Relaxed structures: GaAlAs2

In GaAlAs2, every As atom was replaced by P or Sb. Each began in the structure of GaAlAs2, and the atoms and the lattice relaxed within its symmetry.

GaAlAs2 (R3m), relaxed in WC (GPAW):
{"group": "R3m", "cell": {"a": 4.022, "c": 19.692}, "sites": [["Al", "3a", 0, 0, 0.4997], ["As", "3a", 0, 0, 0.1254], ["As", "3a", 0, 0, 0.6247], ["Ga", "3a", 0, 0, 0.0002]]}

GaAlSb2 (R3m), relaxed in WC (GPAW):
{"group": "R3m", "cell": {"a": 4.336, "c": 21.237}, "sites": [["Al", "3a", 0, 0, 0.5002], ["Ga", "3a", 0, 0, 0.9999], ["Sb", "3a", 0, 0, 0.3747], ["Sb", "3a", 0, 0, 0.8752]]}

GaAlP2 (R3m), held on the lattice of GaAlAs2, relaxed in r2SCAN (VASP):
{"group": "R3m", "cell": {"a": 4.012, "c": 19.65}, "sites": [["Al", "3a", 0, 0, 0.5003], ["Ga", "3a", 0, 0, 0.9998], ["P", "3a", 0, 0, 0.3753], ["P", "3a", 0, 0, 0.8747]]}
